Relaxed structures: ZnSiAs2

In ZnSiAs2, every As atom was replaced by N, Sb or Bi. Each began in the structure of ZnSiAs2, and the atoms and the lattice relaxed within its symmetry.

ZnSiAs2 (I-42d), relaxed in r2SCAN+D3(BJ)-ATM:
{"group": "I-42d", "cell": {"a": 5.583, "c": 10.885}, "sites": [["As", "8d", 0.2375, 0.75, 0.625], ["Si", "4b", 0, 0, 0.5], ["Zn", "4a", 0, 0, 0]]}

ZnSiSb2 (I-42d), relaxed in r2SCAN:
{"group": "I-42d", "cell": {"a": 6.064, "c": 11.95}, "sites": [["Sb", "8d", 0.2454, 0.75, 0.625], ["Si", "4b", 0, 0, 0.5], ["Zn", "4a", 0, 0, 0]]}

ZnSiSb2 (I-42d), relaxed in r2SCAN+D3(BJ)-ATM:
{"group": "I-42d", "cell": {"a": 6.037, "c": 11.898}, "sites": [["Sb", "8d", 0.2458, 0.75, 0.625], ["Si", "4b", 0, 0, 0.5], ["Zn", "4a", 0, 0, 0]]}

ZnSiBi2 (I-42d), relaxed in r2SCAN:
{"group": "I-42d", "cell": {"a": 6.282, "c": 12.399}, "sites": [["Bi", "8d", 0.2484, 0.75, 0.625], ["Si", "4b", 0, 0, 0.5], ["Zn", "4a", 0, 0, 0]]}
